Crystal record: Hf3BC2 (I4/mmm)

The starting structure is that of HfC (Fm-3m), with 1/3 of the C replaced by B in one ordered arrangement.

We optimised the atoms and lattice with plane-wave PBE in VASP, keeping the symmetry. For comparison we relaxed it with the machine-learned potential PET-OMAD-S.

Computing times, on virtual CPUs of a shared server
Method | k-points | One run
PBE (VASP) | 10×10×10 | 2.3 min on 1 CPU
rSCAN (VASP) | 10×10×10 | 3.2 min on 2 CPUs
PET-OMAD-S | n/a | under 1 s on 1 CPU
One run is the wall time to compute the 6-atom cell from scratch, at fixed geometry with those k-points, plus any analysis of its bands, orbitals and charges, which differs between methods.

The density of states is a broadened average over interpolated bands, and can be 20% or more from the value at the Fermi level itself. The formation energy's elemental references include diamond-cubic C. The k-mesh alone can make changes of about 3% in the density of states, so its trend here is hardly resolved.

Property | PBE | PET-OMAD-S
Formation energy (eV/atom) | −0.803 | −0.788
Volume per atom (Å³) | 13.01 | 12.73
Bulk modulus (GPa) | 213 | 220
Density of states at E_F (states/eV per atom) | 0.27 | n/a
Shear modulus (GPa) | 148 | 135
Highest phonon at Γ (cm⁻¹) | 598 | 630

It has no band gap in PBE, and the states at the Fermi level are mainly Hf d and C p.

At 0 K, PBE finds no imaginary vibration at the zone centre.

The crystal is tetragonal (I4/mmm). Its primitive cell in fractional coordinates:
a, b, c = 3.33, 3.33, 7.424 Å; α, β, γ = 102.96°, 77.04°, 90°
B 0.5 0.5 0
C 0.8316 0.1684 0.3368
C 0.1684 0.8316 0.6632
Hf 0.6699 0.3301 0.6603
Hf 0 0 0
Hf 0.3301 0.6699 0.3397